Relaxed structures: La4Se3S

In La4Se3S, one S atom in 4 was replaced by N, Cl or I. All runs used one cell of 32 atoms, in which the atoms and the lattice relaxed.

N substituting for S in La4Se3S (Pm-3m), 1 in 4, relaxed in PBE:
{"group": "Im-3m", "cell": {"a": 12.063}, "sites": [["La", "8c", 0.25, 0.25, 0.25], ["La", "12d", 0, 0.25, 0.5], ["La", "12e", 0, 0, 0.226], ["N", "2a", 0, 0, 0], ["S", "6b", 0, 0, 0.5], ["Se", "24h", 0, 0.2496, 0.2496]]}

Cl substituting for S in La4Se3S (Pm-3m), 1 in 4, relaxed in PBE:
{"group": "Im-3m", "cell": {"a": 12.125}, "sites": [["Cl", "2a", 0, 0, 0], ["La", "8c", 0.25, 0.25, 0.25], ["La", "12d", 0, 0.25, 0.5], ["La", "12e", 0, 0, 0.2629], ["S", "6b", 0, 0, 0.5], ["Se", "24h", 0, 0.2493, 0.2493]]}

I substituting for S in La4Se3S (Pm-3m), 1 in 4, relaxed in PBE:
{"group": "Im-3m", "cell": {"a": 12.184}, "sites": [["I", "2a", 0, 0, 0], ["La", "8c", 0.25, 0.25, 0.25], ["La", "12d", 0, 0.25, 0.5], ["La", "12e", 0, 0, 0.2686], ["S", "6b", 0, 0, 0.5], ["Se", "24h", 0, 0.2497, 0.2497]]}
